Relaxed structures: ZrRhAl2

In ZrRhAl2, one Al atom in 16 was replaced by Ga, In or Sn. All runs used one cell of 32 atoms, in which the atoms and the lattice relaxed.

ZrRhAl2 (P4/mmm), relaxed in r2SCAN:
{"group": "P4/mmm", "cell": {"a": 3.015, "c": 7.076}, "sites": [["Al", "2h", 0.5, 0.5, 0.2947], ["Rh", "1b", 0, 0, 0.5], ["Zr", "1a", 0, 0, 0]]}

ZrRhAl2 (P4/mmm), relaxed in PBEsol:
{"group": "P4/mmm", "cell": {"a": 3.001, "c": 7.037}, "sites": [["Al", "2h", 0.5, 0.5, 0.2931], ["Rh", "1b", 0, 0, 0.5], ["Zr", "1a", 0, 0, 0]]}

ZrRhAl2 (P4/mmm), relaxed in r2SCAN+SOC:
{"group": "P4/mmm", "cell": {"a": 3.015, "c": 7.074}, "sites": [["Al", "2h", 0.5, 0.5, 0.2946], ["Rh", "1b", 0, 0, 0.5], ["Zr", "1a", 0, 0, 0]]}

ZrRhAl2 (P4/mmm), relaxed in HISS:
{"group": "P4/mmm", "cell": {"a": 2.996, "c": 7.082}, "sites": [["Al", "2h", 0.5, 0.5, 0.295], ["Rh", "1b", 0, 0, 0.5], ["Zr", "1a", 0, 0, 0]]}

ZrRhAl2 (P4/mmm), relaxed in HSE06:
{"group": "P4/mmm", "cell": {"a": 3.004, "c": 7.081}, "sites": [["Al", "2h", 0.5, 0.5, 0.2945], ["Rh", "1b", 0, 0, 0.5], ["Zr", "1a", 0, 0, 0]]}

Ga substituting for Al in ZrRhAl2 (P4/mmm), 1 in 16, relaxed in r2SCAN:
{"group": "I4mm", "cell": {"a": 8.532, "c": 14.129}, "sites": [["Al", "2a", 0, 0, 0.3523], ["Al", "2a", 0, 0, 0.6473], ["Al", "2a", 0, 0, 0.8531], ["Al", "4b", 0, 0.5, 0.1477], ["Al", "4b", 0, 0.5, 0.3525], ["Al", "8c", 0.2488, 0.2488, 0.6477], ["Al", "8c", 0.2498, 0.2498, 0.3528], ["Ga", "2a", 0, 0, 0.1416], ["Rh", "8d", 0, 0.2498, 0.7504], ["Rh", "8d", 0, 0.2499, 0.2498], ["Zr", "8d", 0, 0.2501, 0.0005], ["Zr", "8d", 0, 0.2502, 0.5001]]}

Ga substituting for Al in ZrRhAl2 (P4/mmm), 1 in 16, relaxed in PBEsol:
{"group": "I4mm", "cell": {"a": 8.492, "c": 14.047}, "sites": [["Al", "2a", 0, 0, 0.3531], ["Al", "2a", 0, 0, 0.6465], ["Al", "2a", 0, 0, 0.8539], ["Al", "4b", 0, 0.5, 0.1469], ["Al", "4b", 0, 0.5, 0.3533], ["Al", "8c", 0.2489, 0.2489, 0.6469], ["Al", "8c", 0.2498, 0.2498, 0.3536], ["Ga", "2a", 0, 0, 0.141], ["Rh", "8d", 0, 0.2497, 0.2497], ["Rh", "8d", 0, 0.2498, 0.7504], ["Zr", "8d", 0, 0.2501, 0.0005], ["Zr", "8d", 0, 0.2502, 0.5001]]}

Ga substituting for Al in ZrRhAl2 (P4/mmm), 1 in 16, relaxed in r2SCAN+SOC:
{"group": "I4mm", "cell": {"a": 8.533, "c": 14.123}, "sites": [["Al", "2a", 0, 0, 0.3523], ["Al", "2a", 0, 0, 0.6473], ["Al", "2a", 0, 0, 0.8531], ["Al", "4b", 0, 0.5, 0.1476], ["Al", "4b", 0, 0.5, 0.3525], ["Al", "8c", 0.2488, 0.2488, 0.6477], ["Al", "8c", 0.2498, 0.2498, 0.3529], ["Ga", "2a", 0, 0, 0.1416], ["Rh", "8d", 0, 0.2498, 0.7505], ["Rh", "8d", 0, 0.2499, 0.2498], ["Zr", "8d", 0, 0.2502, 0.0005], ["Zr", "8d", 0, 0.2502, 0.5001]]}

Ga substituting for Al in ZrRhAl2 (P4/mmm), 1 in 16, relaxed in HISS:
{"group": "I4mm", "cell": {"a": 8.478, "c": 14.139}, "sites": [["Al", "2a", 0, 0, 0.352], ["Al", "2a", 0, 0, 0.6475], ["Al", "2a", 0, 0, 0.8529], ["Al", "4b", 0, 0.5, 0.1478], ["Al", "4b", 0, 0.5, 0.3523], ["Al", "8c", 0.2492, 0.2492, 0.6479], ["Al", "8c", 0.25, 0.25, 0.3526], ["Ga", "2a", 0, 0, 0.1419], ["Rh", "8d", 0, 0.2497, 0.7503], ["Rh", "8d", 0, 0.2502, 0.25], ["Zr", "8d", 0, 0.2502, 0.0004], ["Zr", "8d", 0, 0.2503, 0.5001]]}

Ga substituting for Al in ZrRhAl2 (P4/mmm), 1 in 16, relaxed in HSE06:
{"group": "I4mm", "cell": {"a": 8.503, "c": 14.139}, "sites": [["Al", "2a", 0, 0, 0.3522], ["Al", "2a", 0, 0, 0.6472], ["Al", "2a", 0, 0, 0.8531], ["Al", "4b", 0, 0.5, 0.1476], ["Al", "4b", 0, 0.5, 0.3526], ["Al", "8c", 0.2491, 0.2491, 0.6476], ["Al", "8c", 0.2499, 0.2499, 0.3529], ["Ga", "2a", 0, 0, 0.1416], ["Rh", "8d", 0, 0.2497, 0.7503], ["Rh", "8d", 0, 0.2502, 0.25], ["Zr", "8d", 0, 0.2502, 0.5001], ["Zr", "8d", 0, 0.2503, 0.0004]]}

In substituting for Al in ZrRhAl2 (P4/mmm), 1 in 16, relaxed in r2SCAN:
{"group": "I4mm", "cell": {"a": 8.564, "c": 14.216}, "sites": [["Al", "2a", 0, 0, 0.3527], ["Al", "2a", 0, 0, 0.6478], ["Al", "2a", 0, 0, 0.8531], ["Al", "4b", 0, 0.5, 0.1477], ["Al", "4b", 0, 0.5, 0.3525], ["Al", "8c", 0.248, 0.248, 0.6481], ["Al", "8c", 0.2498, 0.2498, 0.8527], ["In", "2a", 0, 0, 0.1393], ["Rh", "8d", 0, 0.249, 0.7505], ["Rh", "8d", 0, 0.2546, 0.2528], ["Zr", "8d", 0, 0.2498, 0.5], ["Zr", "8d", 0, 0.2538, 0.9976]]}

In substituting for Al in ZrRhAl2 (P4/mmm), 1 in 16, relaxed in PBEsol:
{"group": "I4mm", "cell": {"a": 8.523, "c": 14.129}, "sites": [["Al", "2a", 0, 0, 0.3534], ["Al", "2a", 0, 0, 0.647], ["Al", "2a", 0, 0, 0.8539], ["Al", "4b", 0, 0.5, 0.1469], ["Al", "4b", 0, 0.5, 0.3533], ["Al", "8c", 0.2483, 0.2483, 0.6473], ["Al", "8c", 0.2498, 0.2498, 0.8535], ["In", "2a", 0, 0, 0.1384], ["Rh", "8d", 0, 0.2491, 0.7505], ["Rh", "8d", 0, 0.2543, 0.2528], ["Zr", "8d", 0, 0.2499, 0.5], ["Zr", "8d", 0, 0.2541, 0.9977]]}

In substituting for Al in ZrRhAl2 (P4/mmm), 1 in 16, relaxed in r2SCAN+SOC:
{"group": "I4mm", "cell": {"a": 8.565, "c": 14.207}, "sites": [["Al", "2a", 0, 0, 0.3527], ["Al", "2a", 0, 0, 0.6477], ["Al", "2a", 0, 0, 0.8531], ["Al", "4b", 0, 0.5, 0.1477], ["Al", "4b", 0, 0.5, 0.3525], ["Al", "8c", 0.248, 0.248, 0.6481], ["Al", "8c", 0.2498, 0.2498, 0.8527], ["In", "2a", 0, 0, 0.1392], ["Rh", "8d", 0, 0.2489, 0.7505], ["Rh", "8d", 0, 0.2546, 0.2528], ["Zr", "8d", 0, 0.2499, 0.5], ["Zr", "8d", 0, 0.2539, 0.9976]]}

In substituting for Al in ZrRhAl2 (P4/mmm), 1 in 16, relaxed in HISS:
{"group": "I4mm", "cell": {"a": 8.507, "c": 14.232}, "sites": [["Al", "2a", 0, 0, 0.3521], ["Al", "2a", 0, 0, 0.6479], ["Al", "2a", 0, 0, 0.8529], ["Al", "4b", 0, 0.5, 0.1478], ["Al", "4b", 0, 0.5, 0.3524], ["Al", "8c", 0.2482, 0.2482, 0.6482], ["Al", "8c", 0.2497, 0.2497, 0.8525], ["In", "2a", 0, 0, 0.1399], ["Rh", "8d", 0, 0.2486, 0.7504], ["Rh", "8d", 0, 0.2551, 0.253], ["Zr", "8d", 0, 0.2499, 0.4999], ["Zr", "8d", 0, 0.2535, 0.9976]]}

In substituting for Al in ZrRhAl2 (P4/mmm), 1 in 16, relaxed in HSE06:
{"group": "I4mm", "cell": {"a": 8.535, "c": 14.219}, "sites": [["Al", "2a", 0, 0, 0.3524], ["Al", "2a", 0, 0, 0.6476], ["Al", "2a", 0, 0, 0.8532], ["Al", "4b", 0, 0.5, 0.1476], ["Al", "4b", 0, 0.5, 0.3526], ["Al", "8c", 0.2481, 0.2481, 0.648], ["Al", "8c", 0.2497, 0.2497, 0.8528], ["In", "2a", 0, 0, 0.1394], ["Rh", "8d", 0, 0.2487, 0.7504], ["Rh", "8d", 0, 0.2551, 0.253], ["Zr", "8d", 0, 0.2499, 0.5], ["Zr", "8d", 0, 0.2538, 0.9976]]}

Sn substituting for Al in ZrRhAl2 (P4/mmm), 1 in 16, relaxed in r2SCAN:
{"group": "I4mm", "cell": {"a": 8.571, "c": 14.193}, "sites": [["Al", "2a", 0, 0, 0.354], ["Al", "2a", 0, 0, 0.6475], ["Al", "2a", 0, 0, 0.8528], ["Al", "4b", 0, 0.5, 0.1479], ["Al", "4b", 0, 0.5, 0.3525], ["Al", "8c", 0.2468, 0.2468, 0.6478], ["Al", "8c", 0.2497, 0.2497, 0.8527], ["Rh", "8d", 0, 0.2493, 0.7506], ["Rh", "8d", 0, 0.2529, 0.252], ["Sn", "2a", 0, 0, 0.1393], ["Zr", "8d", 0, 0.2501, 0.5001], ["Zr", "8d", 0, 0.2536, 0.9981]]}

Sn substituting for Al in ZrRhAl2 (P4/mmm), 1 in 16, relaxed in PBEsol:
{"group": "I4mm", "cell": {"a": 8.53, "c": 14.113}, "sites": [["Al", "2a", 0, 0, 0.3548], ["Al", "2a", 0, 0, 0.6467], ["Al", "2a", 0, 0, 0.8537], ["Al", "4b", 0, 0.5, 0.1471], ["Al", "4b", 0, 0.5, 0.3532], ["Al", "8c", 0.2469, 0.2469, 0.647], ["Al", "8c", 0.2497, 0.2497, 0.8535], ["Rh", "8d", 0, 0.2493, 0.7507], ["Rh", "8d", 0, 0.2526, 0.2519], ["Sn", "2a", 0, 0, 0.1385], ["Zr", "8d", 0, 0.2502, 0.5001], ["Zr", "8d", 0, 0.2539, 0.9982]]}

Sn substituting for Al in ZrRhAl2 (P4/mmm), 1 in 16, relaxed in r2SCAN+SOC:
{"group": "I4mm", "cell": {"a": 8.573, "c": 14.185}, "sites": [["Al", "2a", 0, 0, 0.3541], ["Al", "2a", 0, 0, 0.6474], ["Al", "2a", 0, 0, 0.8529], ["Al", "4b", 0, 0.5, 0.1479], ["Al", "4b", 0, 0.5, 0.3525], ["Al", "8c", 0.2467, 0.2467, 0.6478], ["Al", "8c", 0.2496, 0.2496, 0.8527], ["Rh", "8d", 0, 0.2492, 0.7506], ["Rh", "8d", 0, 0.2528, 0.252], ["Sn", "2a", 0, 0, 0.1393], ["Zr", "8d", 0, 0.2501, 0.5], ["Zr", "8d", 0, 0.2536, 0.9982]]}

Sn substituting for Al in ZrRhAl2 (P4/mmm), 1 in 16, relaxed in HISS:
{"group": "I4mm", "cell": {"a": 8.512, "c": 14.214}, "sites": [["Al", "2a", 0, 0, 0.3538], ["Al", "2a", 0, 0, 0.6475], ["Al", "2a", 0, 0, 0.8527], ["Al", "4b", 0, 0.5, 0.148], ["Al", "4b", 0, 0.5, 0.3522], ["Al", "8c", 0.247, 0.247, 0.648], ["Al", "8c", 0.2495, 0.2495, 0.8525], ["Rh", "8d", 0, 0.2491, 0.7505], ["Rh", "8d", 0, 0.2529, 0.2522], ["Sn", "2a", 0, 0, 0.1397], ["Zr", "8d", 0, 0.2501, 0.5001], ["Zr", "8d", 0, 0.2531, 0.9982]]}

Sn substituting for Al in ZrRhAl2 (P4/mmm), 1 in 16, relaxed in HSE06:
{"group": "I4mm", "cell": {"a": 8.544, "c": 14.186}, "sites": [["Al", "2a", 0, 0, 0.354], ["Al", "2a", 0, 0, 0.6473], ["Al", "2a", 0, 0, 0.853], ["Al", "4b", 0, 0.5, 0.1478], ["Al", "4b", 0, 0.5, 0.3525], ["Al", "8c", 0.2469, 0.2469, 0.6477], ["Al", "8c", 0.2495, 0.2495, 0.8527], ["Rh", "8d", 0, 0.2491, 0.7505], ["Rh", "8d", 0, 0.253, 0.2521], ["Sn", "2a", 0, 0, 0.1393], ["Zr", "8d", 0, 0.2502, 0.5001], ["Zr", "8d", 0, 0.2534, 0.9983]]}
